Relaxed structures: Ti3NbMoAl3

In Ti3NbMoAl3, every Al atom was replaced by Si, Ga or Ge. Each began in the structure of Ti3NbMoAl3, and the atoms and the lattice relaxed within its symmetry.

Ti3NbMoAl3 (P4mm), relaxed in HSE12s:
{"group": "P4mm", "cell": {"a": 3.86, "c": 8.645}, "sites": [["Al", "1b", 0.5, 0.5, 0.9916], ["Al", "2c", 0, 0.5, 0.2551], ["Mo", "1b", 0.5, 0.5, 0.4992], ["Nb", "1a", 0, 0, 0.0196], ["Ti", "1a", 0, 0, 0.4877], ["Ti", "2c", 0, 0.5, 0.7458]]}

Ti3NbMoAl3 (P4mm), relaxed in HSE06:
{"group": "P4mm", "cell": {"a": 3.856, "c": 8.679}, "sites": [["Al", "1b", 0.5, 0.5, 0.9914], ["Al", "2c", 0, 0.5, 0.2549], ["Mo", "1b", 0.5, 0.5, 0.4996], ["Nb", "1a", 0, 0, 0.0208], ["Ti", "1a", 0, 0, 0.4877], ["Ti", "2c", 0, 0.5, 0.7453]]}

Ti3NbMoSi3 (P4mm), relaxed in PBEsol:
{"group": "P4mm", "cell": {"a": 3.681, "c": 8.86}, "sites": [["Mo", "1b", 0.5, 0.5, 0.4756], ["Nb", "1a", 0, 0, 0.044], ["Si", "1b", 0.5, 0.5, 0.9604], ["Si", "2c", 0, 0.5, 0.2632], ["Ti", "1a", 0, 0, 0.4921], ["Ti", "2c", 0, 0.5, 0.7507]]}

Ti3NbMoSi3 (P4mm), relaxed in HSE12s:
{"group": "P4mm", "cell": {"a": 3.685, "c": 8.932}, "sites": [["Mo", "1b", 0.5, 0.5, 0.4729], ["Nb", "1a", 0, 0, 0.0457], ["Si", "1b", 0.5, 0.5, 0.9584], ["Si", "2c", 0, 0.5, 0.2633], ["Ti", "1a", 0, 0, 0.4946], ["Ti", "2c", 0, 0.5, 0.7509]]}

Ti3NbMoSi3 (P4mm), relaxed in HSE06:
{"group": "P4mm", "cell": {"a": 3.686, "c": 8.951}, "sites": [["Mo", "1b", 0.5, 0.5, 0.4727], ["Nb", "1a", 0, 0, 0.0457], ["Si", "1b", 0.5, 0.5, 0.9586], ["Si", "2c", 0, 0.5, 0.2633], ["Ti", "1a", 0, 0, 0.4948], ["Ti", "2c", 0, 0.5, 0.7509]]}

Ti3NbMoGa3 (P4mm), relaxed in PBEsol:
{"group": "P4mm", "cell": {"a": 3.781, "c": 8.789}, "sites": [["Ga", "1b", 0.5, 0.5, 0.9737], ["Ga", "2c", 0, 0.5, 0.2592], ["Mo", "1b", 0.5, 0.5, 0.5009], ["Nb", "1a", 0, 0, 0.0302], ["Ti", "1a", 0, 0, 0.4861], ["Ti", "2c", 0, 0.5, 0.7454]]}

Ti3NbMoGa3 (P4mm), relaxed in HSE12s:
{"group": "P4mm", "cell": {"a": 3.827, "c": 8.735}, "sites": [["Ga", "1b", 0.5, 0.5, 0.9748], ["Ga", "2c", 0, 0.5, 0.2586], ["Mo", "1b", 0.5, 0.5, 0.502], ["Nb", "1a", 0, 0, 0.0276], ["Ti", "1a", 0, 0, 0.4882], ["Ti", "2c", 0, 0.5, 0.7451]]}

Ti3NbMoGa3 (P4mm), relaxed in HSE06:
{"group": "P4mm", "cell": {"a": 3.822, "c": 8.772}, "sites": [["Ga", "1b", 0.5, 0.5, 0.9738], ["Ga", "2c", 0, 0.5, 0.2589], ["Mo", "1b", 0.5, 0.5, 0.5022], ["Nb", "1a", 0, 0, 0.0289], ["Ti", "1a", 0, 0, 0.4882], ["Ti", "2c", 0, 0.5, 0.7446]]}

Ti3NbMoGe3 (P4mm), spin-polarized, unstable to distortion according to a learned potential, relaxed in PBEsol:
{"group": "P4mm", "cell": {"a": 3.757, "c": 8.991}, "sites": [["Ge", "1b", 0.5, 0.5, 0.9545], ["Ge", "2c", 0, 0.5, 0.265], ["Mo", "1b", 0.5, 0.5, 0.4866], ["Nb", "1a", 0, 0, 0.0408], ["Ti", "1a", 0, 0, 0.4973], ["Ti", "2c", 0, 0.5, 0.7454]]}

Ti3NbMoGe3 (P4mm), spin-polarized, unstable to distortion according to a learned potential, relaxed in HSE12s:
{"group": "P4mm", "cell": {"a": 3.771, "c": 9.071}, "sites": [["Ge", "1b", 0.5, 0.5, 0.9553], ["Ge", "2c", 0, 0.5, 0.2649], ["Mo", "1b", 0.5, 0.5, 0.4826], ["Nb", "1a", 0, 0, 0.0444], ["Ti", "1a", 0, 0, 0.4967], ["Ti", "2c", 0, 0.5, 0.7456]]}

Ti3NbMoGe3 (P4mm), spin-polarized, unstable to distortion according to a learned potential, relaxed in HSE06:
{"group": "P4mm", "cell": {"a": 3.775, "c": 9.061}, "sites": [["Ge", "1b", 0.5, 0.5, 0.9551], ["Ge", "2c", 0, 0.5, 0.2649], ["Mo", "1b", 0.5, 0.5, 0.4835], ["Nb", "1a", 0, 0, 0.0439], ["Ti", "1a", 0, 0, 0.4967], ["Ti", "2c", 0, 0.5, 0.7455]]}

Ti3NbMoSi3 (P4mm), held on the lattice of Ti3NbMoAl3, spin-polarized, relaxed in r2SCAN:
{"group": "P4mm", "cell": {"a": 3.86, "c": 8.711}, "sites": [["Mo", "1b", 0.5, 0.5, 0.4786], ["Nb", "1a", 0, 0, 0.0472], ["Si", "1b", 0.5, 0.5, 0.96], ["Si", "2c", 0, 0.5, 0.2649], ["Ti", "1a", 0, 0, 0.4843], ["Ti", "2c", 0, 0.5, 0.7501]]}

Ti3NbMoSi3 (P4mm), held on the lattice of Ti3NbMoAl3, spin-polarized, relaxed in PBEsol:
{"group": "P4mm", "cell": {"a": 3.828, "c": 8.691}, "sites": [["Mo", "1b", 0.5, 0.5, 0.4794], ["Nb", "1a", 0, 0, 0.0451], ["Si", "1b", 0.5, 0.5, 0.9603], ["Si", "2c", 0, 0.5, 0.2646], ["Ti", "1a", 0, 0, 0.4861], ["Ti", "2c", 0, 0.5, 0.7499]]}

Ti3NbMoSi3 (P4mm), held on the lattice of Ti3NbMoAl3, spin-polarized, relaxed in HSE12s:
{"group": "P4mm", "cell": {"a": 3.859, "c": 8.644}, "sites": [["Mo", "1b", 0.5, 0.5, 0.4774], ["Nb", "1a", 0, 0, 0.0481], ["Si", "1b", 0.5, 0.5, 0.9617], ["Si", "2c", 0, 0.5, 0.2641], ["Ti", "1a", 0, 0, 0.4835], ["Ti", "2c", 0, 0.5, 0.7506]]}

Ti3NbMoSi3 (P4mm), held on the lattice of Ti3NbMoAl3, spin-polarized, relaxed in HSE06:
{"group": "P4mm", "cell": {"a": 3.856, "c": 8.678}, "sites": [["Mo", "1b", 0.5, 0.5, 0.4775], ["Nb", "1a", 0, 0, 0.0474], ["Si", "1b", 0.5, 0.5, 0.9609], ["Si", "2c", 0, 0.5, 0.2643], ["Ti", "1a", 0, 0, 0.4851], ["Ti", "2c", 0, 0.5, 0.7502]]}
